Relaxed structures: BaZrSe3

In BaZrSe3, every Se atom was replaced by S or Te. Each began in the structure of BaZrSe3, and the atoms and the lattice relaxed within its symmetry.

BaZrSe3 (Pnma), relaxed in r2SCAN:
{"group": "Pnma", "cell": {"a": 9.162, "b": 4.055, "c": 15.029}, "sites": [["Ba", "4c", 0.0642, 0.75, 0.6747], ["Se", "4c", 0.0229, 0.25, 0.105], ["Se", "4c", 0.1688, 0.25, 0.506], ["Se", "4c", 0.2152, 0.75, 0.2862], ["Zr", "4c", 0.1641, 0.25, 0.941]]}

BaZrSe3 (Pnma), relaxed in PBEsol:
{"group": "Pnma", "cell": {"a": 8.926, "b": 3.994, "c": 14.819}, "sites": [["Ba", "4c", 0.0679, 0.75, 0.6741], ["Se", "4c", 0.0294, 0.25, 0.1076], ["Se", "4c", 0.1662, 0.25, 0.5048], ["Se", "4c", 0.2117, 0.75, 0.2845], ["Zr", "4c", 0.1625, 0.25, 0.9402]]}

BaZrS3 (Pnma), relaxed in r2SCAN:
{"group": "Pnma", "cell": {"a": 8.799, "b": 3.9, "c": 14.441}, "sites": [["Ba", "4c", 0.0649, 0.75, 0.675], ["S", "4c", 0.0204, 0.25, 0.1033], ["S", "4c", 0.1718, 0.25, 0.5055], ["S", "4c", 0.2164, 0.75, 0.2883], ["Zr", "4c", 0.1645, 0.25, 0.9411]]}

BaZrS3 (Pnma), relaxed in PBEsol:
{"group": "Pnma", "cell": {"a": 8.596, "b": 3.847, "c": 14.233}, "sites": [["Ba", "4c", 0.0676, 0.75, 0.6744], ["S", "4c", 0.0252, 0.25, 0.1055], ["S", "4c", 0.1696, 0.25, 0.5046], ["S", "4c", 0.2134, 0.75, 0.2863], ["Zr", "4c", 0.1635, 0.25, 0.9401]]}

BaZrTe3 (Pnma), relaxed in PBEsol:
{"group": "Pnma", "cell": {"a": 9.536, "b": 4.232, "c": 15.863}, "sites": [["Ba", "4c", 0.0677, 0.75, 0.6738], ["Te", "4c", 0.0328, 0.25, 0.1105], ["Te", "4c", 0.1607, 0.25, 0.5059], ["Te", "4c", 0.2116, 0.75, 0.2838], ["Zr", "4c", 0.1593, 0.25, 0.9431]]}

BaZrS3 (Pnma), held on the lattice of BaZrSe3, relaxed in r2SCAN:
{"group": "Pnma", "cell": {"a": 9.165, "b": 4.055, "c": 15.025}, "sites": [["Ba", "4c", 0.0516, 0.75, 0.6787], ["S", "4c", 0.0097, 0.25, 0.0969], ["S", "4c", 0.1772, 0.25, 0.5085], ["S", "4c", 0.2263, 0.75, 0.2952], ["Zr", "4c", 0.1658, 0.25, 0.9466]]}

BaZrS3 (Pnma), held on the lattice of BaZrSe3, relaxed in PBEsol:
{"group": "Pnma", "cell": {"a": 8.926, "b": 3.994, "c": 14.819}, "sites": [["Ba", "4c", 0.0557, 0.75, 0.6779], ["S", "4c", 0.0136, 0.25, 0.0989], ["S", "4c", 0.1744, 0.25, 0.5074], ["S", "4c", 0.2234, 0.75, 0.2928], ["Zr", "4c", 0.1656, 0.25, 0.9454]]}
